Relaxed structures: KMnTe2

Films of KMnTe2 with (100) faces were cut to different thicknesses. Each has the bulk's composition, and bare surfaces. The in-plane lattice was held at the bulk's, and all atoms relaxed.

KMnTe2 (I-4m2), spin-polarized, relaxed in PBEsol:
{"group": "I-4m2", "cell": {"a": 4.265, "c": 13.799}, "sites": [["K", "2a", 0, 0, 0], ["Mn", "2c", 0, 0.5, 0.25], ["Te", "4e", 0, 0, 0.3565]]}

KMnTe2 (I-4m2), spin-polarized, relaxed in r2SCAN:
{"group": "I-4m2", "cell": {"a": 4.276, "c": 14.716}, "sites": [["K", "2a", 0, 0, 0], ["Mn", "2c", 0, 0.5, 0.25], ["Te", "4e", 0, 0, 0.3578]]}

The (100) surface of KMnTe2 (I-4m2), 4.3 Å film, spin-polarized, relaxed in PBEsol:
8
Lattice="4.2656 0 0 0 13.7918 0 0 0 15.1311" pbc="T T F"
Te 2.133 2.345 5.045
Mn 0 3.507 5.785
Te 2.133 11.205 7.044
K 0 0.183 7.096
K 2.133 7.079 8.035
Te 0 4.309 8.087
Mn 2.133 10.403 9.347
Te 0 9.241 10.086

The (100) surface of KMnTe2 (I-4m2), 4.3 Å film, spin-polarized, relaxed in r2SCAN:
8
Lattice="4.2754 0 0 0 14.7161 0 0 0 15.1311" pbc="T T F"
Te 2.138 2.611 5.232
Mn 0 3.734 6.195
Te 2.138 12.008 6.609
K 0 0.042 6.66
Te 0 4.65 8.522
K 2.138 7.4 8.472
Mn 2.138 11.092 8.936
Te 0 9.969 9.899

The (100) surface of KMnTe2 (I-4m2), 6.4 Å film, spin-polarized, relaxed in PBEsol:
12
Lattice="4.2656 0 0 0 13.7918 0 0 0 17.2622" pbc="T T F"
Te 2.133 1.979 6.211
K 2.133 7.124 6.616
Te 2.133 11.631 6.58
Mn 0 3.196 7.025
Te 0 5.292 8.631
Te 0 9.017 8.631
Mn 2.133 10.377 8.631
K 0 13.651 8.631
Mn 0 3.196 10.237
K 2.133 7.124 10.646
Te 2.133 11.631 10.683
Te 2.133 1.979 11.051

The (100) surface of KMnTe2 (I-4m2), 6.4 Å film, spin-polarized, relaxed in r2SCAN:
12
Lattice="4.2754 0 0 0 14.7161 0 0 0 17.2622" pbc="T T F"
Te 2.138 2.192 6.139
K 2.138 7.525 6.649
Te 2.138 12.466 6.622
Mn 0 3.454 6.968
Te 0 5.558 8.631
Te 0 9.458 8.631
Mn 2.138 11.023 8.631
K 0 14.662 8.631
Mn 0 3.454 10.294
K 2.138 7.525 10.613
Te 2.138 12.466 10.64
Te 2.138 2.192 11.123

The (100) surface of KMnTe2 (I-4m2), 8.5 Å film, spin-polarized, relaxed in PBEsol:
16
Lattice="4.2656 0 0 0 13.7918 0 0 0 19.3933" pbc="T T F"
Te 2.133 3.431 5.962
Te 2.133 10.315 6.582
K 2.133 6.921 6.714
Mn 0 3.449 7.528
K 0 12.97 7.502
Te 2.133 2.192 9.132
Te 0 5.654 9.066
Mn 2.133 10.235 9.076
Mn 0 3.339 10.318
Te 0 9.088 10.262
Te 2.133 12.55 10.327
K 2.133 6.074 11.891
Mn 2.133 10.345 11.865
K 0 0.026 12.679
Te 0 3.419 12.812
Te 0 10.326 13.431

The (100) surface of KMnTe2 (I-4m2), 8.5 Å film, spin-polarized, relaxed in r2SCAN:
16
Lattice="4.2754 0 0 0 14.7161 0 0 0 19.3933" pbc="T T F"
Te 2.138 3.995 5.435
K 2.138 7.435 6.586
Te 2.138 10.884 6.844
Mn 0 3.843 7.063
K 0 13.691 7.711
Te 2.138 2.276 8.513
Te 0 5.936 8.85
Mn 2.138 10.804 9.437
Mn 0 3.446 9.956
Te 2.138 13.294 10.543
Te 0 9.634 10.88
K 2.138 6.333 11.682
Mn 2.138 11.202 12.33
Te 0 3.526 12.549
K 0 0.077 12.808
Te 0 11.354 13.958

The (100) surface of KMnTe2 (I-4m2), 10.7 Å film, spin-polarized, relaxed in PBEsol:
20
Lattice="4.2656 0 0 0 13.7918 0 0 0 21.5245" pbc="T T F"
K 2.133 6.822 6.398
Te 2.133 12.111 6.506
Te 2.133 1.77 7.172
Te 0 8.997 7.947
Mn 2.133 10.411 8.277
Mn 0 2.754 8.369
Te 0 5.373 8.542
K 0 13.235 8.909
Te 2.133 2.491 10.762
Mn 0 4.086 10.762
K 2.133 7.502 10.762
Te 2.133 11.236 10.762
K 0 13.235 12.616
Te 0 5.373 12.982
Mn 0 2.754 13.155
Mn 2.133 10.411 13.248
Te 0 8.997 13.578
Te 2.133 1.77 14.353
Te 2.133 12.111 15.019
K 2.133 6.822 15.127
